Relaxed structures: Cr3Ga

In Cr3Ga, one Cr atom in 24 was replaced by V or Mn. All runs used one cell of 32 atoms, in which the atoms and the lattice relaxed.

Cr3Ga (Pm-3n), relaxed in r2SCAN:
{"group": "Pm-3n", "cell": {"a": 4.553}, "sites": [["Cr", "6d", 0, 0.25, 0.5], ["Ga", "2a", 0, 0, 0]]}

V substituting for Cr in Cr3Ga (Pm-3n), 1 in 24, relaxed in PBEsol:
{"group": "I-4m2", "cell": {"a": 9.087, "c": 9.078}, "sites": [["Cr", "2a", 0, 0, 0], ["Cr", "2b", 0, 0, 0.5], ["Cr", "2c", 0, 0.5, 0.25], ["Cr", "4e", 0, 0, 0.2505], ["Cr", "4f", 0, 0.5, 0.0019], ["Cr", "16j", 0.1251, 0.2501, 0.1253], ["Cr", "16j", 0.1253, 0.2495, 0.6248], ["Ga", "8i", 0, 0.2491, 0.8757], ["Ga", "8i", 0, 0.2499, 0.375], ["V", "2d", 0, 0.5, 0.75]]}

V substituting for Cr in Cr3Ga (Pm-3n), 1 in 24, relaxed in r2SCAN:
{"group": "I-4m2", "cell": {"a": 9.124, "c": 9.117}, "sites": [["Cr", "2a", 0, 0, 0], ["Cr", "2b", 0, 0, 0.5], ["Cr", "2c", 0, 0.5, 0.25], ["Cr", "4e", 0, 0, 0.2505], ["Cr", "4f", 0, 0.5, 0.0023], ["Cr", "16j", 0.125, 0.2502, 0.1253], ["Cr", "16j", 0.1252, 0.2496, 0.6249], ["Ga", "8i", 0, 0.249, 0.8757], ["Ga", "8i", 0, 0.2498, 0.375], ["V", "2d", 0, 0.5, 0.75]]}

Mn substituting for Cr in Cr3Ga (Pm-3n), 1 in 24, relaxed in PBEsol (doubtful):
{"group": "I-4m2", "cell": {"a": 9.059, "c": 9.069}, "sites": [["Cr", "2a", 0, 0, 0], ["Cr", "2b", 0, 0, 0.5], ["Cr", "2c", 0, 0.5, 0.25], ["Cr", "4e", 0, 0, 0.2494], ["Cr", "4f", 0, 0.5, 0.0003], ["Cr", "16j", 0.1247, 0.2499, 0.6247], ["Cr", "16j", 0.1248, 0.2499, 0.1245], ["Ga", "8i", 0, 0.2499, 0.3746], ["Ga", "8i", 0, 0.2508, 0.8743], ["Mn", "2d", 0, 0.5, 0.75]]}

Mn substituting for Cr in Cr3Ga (Pm-3n), 1 in 24, relaxed in r2SCAN (doubtful):
{"group": "I-4m2", "cell": {"a": 9.097, "c": 9.103}, "sites": [["Cr", "2a", 0, 0, 0], ["Cr", "2b", 0, 0, 0.5], ["Cr", "2c", 0, 0.5, 0.25], ["Cr", "4e", 0, 0, 0.2494], ["Cr", "4f", 0, 0.5, 0], ["Cr", "16j", 0.1249, 0.2499, 0.6246], ["Cr", "16j", 0.1249, 0.2499, 0.1244], ["Ga", "8i", 0, 0.25, 0.3745], ["Ga", "8i", 0, 0.2509, 0.8741], ["Mn", "2d", 0, 0.5, 0.75]]}
